Relaxed structures: CaH4CdO4

In a sheet of CaH4CdO4, every Cd atom was replaced by Mg, Zn or Hg. Each began in the structure of CaH4CdO4, and the atoms and the in-plane lattice relaxed within its symmetry.

A sheet of CaH4MgO4, relaxed in PBE (VASP):
10
Lattice="0 -5.9411 0 3.3823 0 0 0 0 17.0274" pbc="T T F"
H 0 -1.689 6.448
H 1.691 -5.198 6.484
O 1.691 -5.076 7.445
O 0 -1.796 7.409
Ca 1.691 -2.971 8.514
Mg 0 0 8.514
O 0 -4.145 9.618
O 1.691 -0.865 9.582
H 1.691 -0.743 10.543
H 0 -4.252 10.579

A sheet of CaH4ZnO4, relaxed in PBE (VASP):
10
Lattice="0 -5.9119 0 3.432 0 0 0 0 17.0414" pbc="T T F"
H 1.716 -5.258 6.491
H 0 -1.635 6.459
O 1.716 -5.037 7.435
O 0 -1.818 7.409
Ca 1.716 -2.956 8.521
Zn 0 0 8.521
O 0 -4.094 9.632
O 1.716 -0.875 9.607
H 0 -4.277 10.583
H 1.716 -0.654 10.55

A sheet of CaH4HgO4, relaxed in PBE (VASP):
10
Lattice="0 -6.3037 0 3.6741 0 0 0 0 17.2363" pbc="T T F"
H 1.837 -5.479 6.528
H 0 -2.001 6.514
O 1.837 -5.214 7.462
O 0 -2.174 7.468
Ca 1.837 -3.152 8.618
Hg 0 0 8.618
O 0 -4.13 9.769
O 1.837 -1.089 9.774
H 0 -4.303 10.723
H 1.837 -0.825 10.708

A sheet of CaH4MgO4, held on the lattice of CaH4CdO4, relaxed in PBE (VASP):
10
Lattice="0 -6.1954 0 3.6055 0 0 0 0 17.2419" pbc="T T F"
H 1.803 -5.401 6.609
H 0 -1.779 6.635
O 1.803 -5.295 7.574
O 0 -1.877 7.6
Ca 1.803 -3.098 8.621
Mg 0 0 8.621
O 0 -4.319 9.642
O 1.803 -0.9 9.668
H 0 -4.416 10.607
H 1.803 -0.794 10.633
